Relaxed structures: In2Ga3As5

In In2Ga3As5, one Ga atom in 9 (site 1 of 2) was replaced by Be, Ge or Sn. All runs used one cell of 30 atoms, in which the atoms and the lattice relaxed.

In2Ga3As5 (F222), relaxed in PBEsol:
{"group": "F222", "cell": {"a": 5.817, "b": 5.818, "c": 29.311}, "sites": [["As", "4c", 0.25, 0.25, 0.25], ["As", "8h", 0.25, 0.25, 0.0467], ["As", "8h", 0.25, 0.25, 0.6562], ["Ga", "4b", 0, 0, 0.5], ["Ga", "8g", 0, 0, 0.2971], ["In", "8g", 0, 0, 0.1015]]}

Be substituting for Ga (site 1 of 2) in In2Ga3As5 (F222), 1 in 9, relaxed in PBEsol:
30
Lattice="0.0021 0 5.7635 -8.6639 0 -2.8849 -0.001 -14.5965 -2.8818" pbc="T T T"
As -7.221 -13.233 -4.325
In -8.659 -11.608 -2.885
In -2.889 -11.607 -2.883
Ga -5.742 -8.611 -2.862
Ga -8.662 -0.022 -2.882
As -4.24 -7.191 -1.527
As -4.337 -13.231 -1.443
As -7.22 -9.987 -1.443
As -1.449 -9.994 -1.43
As -7.22 -4.578 -1.443
As -4.322 -1.403 -1.431
In -5.78 -11.608 -0.001
Ga -2.888 -8.579 -0.001
Ga -5.717 -5.92 -0.003
Ga -0.058 -5.92 0.001
In -2.888 -3.063 -0.001
Ga -5.777 -0.022 -0.005
As -1.438 -13.231 1.44
As -4.326 -9.994 1.428
As -7.219 -7.278 1.438
As -7.219 -1.403 1.438
As -1.453 -1.403 1.429
As -1.535 -7.191 1.525
As -4.233 -4.685 1.532
In -5.733 -3.02 2.849
Ga -0.033 -8.611 2.86
Be -2.887 -5.933 2.881
In -0.04 -3.02 2.913
Ga -2.887 -0.021 2.881
As -1.54 -4.685 4.229

Ge substituting for Ga (site 1 of 2) in In2Ga3As5 (F222), 1 in 9, relaxed in PBEsol:
30
Lattice="0.0073 0 5.8433 -8.7675 0 -2.9326 -0.0037 -14.6724 -2.9216" pbc="T T T"
As -7.309 -13.301 -4.392
Ga -5.846 -14.666 -2.93
In -2.925 -11.701 -2.925
Ga -5.855 -8.734 -2.942
Ga -8.746 -5.952 -2.927
As -4.384 -13.303 -1.467
As -7.305 -10.095 -1.47
As -1.461 -10.099 -1.463
As -7.305 -4.578 -1.47
As -4.385 -1.365 -1.47
As -4.406 -7.358 -1.449
Ga -2.921 -14.664 -0.004
In -5.843 -11.7 -0.011
In 0.001 -11.7 0.004
Ga -8.756 -8.734 0.002
Ga -2.921 -8.739 -0.004
Ga -5.864 -5.952 -0.013
In -8.755 -2.961 -0.017
In -2.921 -2.954 -0.004
As -1.436 -7.358 1.442
As -4.408 -4.568 1.428
As -1.459 -13.303 1.46
As -4.381 -10.099 1.456
As -7.301 -7.342 1.452
As -7.301 -1.363 1.452
As -1.458 -1.365 1.463
Ga 0.004 -14.666 2.922
Ge -2.918 -5.941 2.918
In -5.848 -2.961 2.921
As -1.428 -4.568 4.408

Sn substituting for Ga (site 1 of 2) in In2Ga3As5 (F222), 1 in 9, relaxed in PBEsol:
30
Lattice="0.0087 0 5.8741 -8.8126 0 -2.9501 -0.0044 -14.7385 -2.937" pbc="T T T"
As -7.347 -13.36 -4.416
Ga -5.906 -8.811 -2.959
Ga -5.872 -14.716 -2.946
In -2.94 -11.765 -2.941
Ga -8.757 -5.989 -2.944
As -4.4 -13.362 -1.477
As -7.342 -10.179 -1.479
As -1.466 -10.166 -1.482
As -7.342 -4.598 -1.479
As -4.415 -1.349 -1.492
As -4.49 -7.467 -1.4
Ga -2.936 -14.717 -0.004
In -5.865 -11.768 -0.01
In -0.007 -11.768 0.001
Ga -8.779 -8.811 0
Ga -2.936 -8.834 -0.004
Ga -5.928 -5.989 -0.015
In -8.771 -2.943 -0.026
In -2.936 -2.9 -0.004
As -1.382 -7.467 1.391
As -4.505 -4.506 1.358
As -1.472 -13.362 1.468
As -4.406 -10.166 1.473
As -7.338 -7.393 1.458
As -7.338 -1.337 1.458
As -1.457 -1.349 1.483
Ga 0 -14.716 2.937
Sn -2.932 -5.951 2.933
In -5.905 -2.943 2.941
As -1.358 -4.506 4.507
